Relaxed structures: WSeTe

In a sheet of WSeTe, every W atom was replaced by Nb, Mo or Sn. Each began in the structure of WSeTe, and the atoms and the in-plane lattice relaxed within its symmetry.

A sheet of NbSeTe, relaxed in PBEsol:
6
Lattice="3.4573 0 0 0 6.114 0 0 0 16.7985" pbc="T T F"
Te 0.864 3.707 6.458
Se 2.593 0.626 6.8
Nb 2.593 2.658 8.407
Nb 0.864 5.715 8.392
Se 0.864 3.683 9.998
Te 2.593 0.65 10.341

A sheet of SnSeTe, held on the lattice of WSeTe, relaxed in PBEsol:
6
Lattice="3.3801 0 0 0 5.8292 0 0 0 16.7863" pbc="T T F"
Te 0.845 3.264 5.672
Se 2.535 0.829 5.826
Sn 0.845 5.487 7.636
Sn 2.535 2.573 9.151
Se 0.845 3.744 10.96
Te 2.535 0.349 11.115
